Computed properties of CdHg2Zn3Te6 (P31m)

This crystal was built from CdZnTe2 (Cm; itself made from CdTe by substitution) by replacing 66.7% of the Cd by Hg in an ordered pattern.

We optimised the atoms and lattice with plane-wave PBEsol in VASP, keeping the symmetry. We then ran TASK (GPAW) on the result. For comparison we relaxed it with the hybrid HSE06 (VASP) and the machine-learned potential MACE-MPA-0.

Computing times, on virtual CPUs of a shared Intel Xeon server
Method | k-points | One run
PBEsol (VASP) | 4×4×4 | not given
TASK (GPAW) | 4×4×4 | 19 min on 6 CPUs
HSE06 (VASP) | 2×2×2 | not given
MACE-MPA-0 | n/a | under 1 s on 1 CPU
One run is the wall time to compute the 12-atom cell from scratch, at fixed geometry with those k-points, plus any analysis of its bands, orbitals and charges, which differs between methods. Semilocal runs correct the energies, forces and stresses of HSE06 (VASP) for a coarse k-mesh, and a single run's time leaves them out.

Spin-orbit coupling is left out of the properties listed below, though the crystal holds Hg and Te. TASK is a meta-GGA for band gaps, whose exchange depends strongly on the kinetic energy density, with LDA correlation. The HSE06 k-mesh is coarse, which can put its gap about 0.1 eV off.

Property | PBEsol | HSE06 | MACE-MPA-0 | TASK
Band gap (eV) | 0.26 | 1.12 | n/a | 1.42
Formation energy (eV/atom) | −0.284 | −0.474 | −0.374 | n/a
Volume per atom (Å³) | 31.11 | 32.14 | 33.25 | n/a
Bulk modulus (GPa) | 45 | n/a | 39 | n/a
Harmonic-mean electron mass (m_e) | n/a | 0.081 | n/a | 0.111
Harmonic-mean hole mass (m_e) | n/a | 0.21 | n/a | 0.26
Shear modulus (GPa) | 17 | n/a | 16 | n/a

The PBEsol gap is so narrow that the bands may be crossed or inverted.

At 0 K, PBEsol finds no imaginary vibration at the zone centre.

data_CdHg2Zn3Te6
_symmetry_space_group_name_H-M 'P31m'
_symmetry_Int_Tables_number 157
_cell_length_a 7.671
_cell_length_b 7.671
_cell_length_c 7.325
_cell_angle_alpha 90
_cell_angle_beta 90
_cell_angle_gamma 120
loop_
_atom_site_label
_atom_site_fract_x
_atom_site_fract_y
_atom_site_fract_z
Zn1 0 0.3329 0.9975
Hg1 0.3333 0.6667 0.5078
Cd1 0 0 0.5051
Te1 0.3333 0.6667 0.8892
Te2 0 0 0.8872
Te3 0 0.3327 0.357

Zn has 4 Te at 2.63 to 2.68 Å; Cd has 4 Te at 2.77 to 2.80 Å; Hg has 4 Te at 2.79 Å.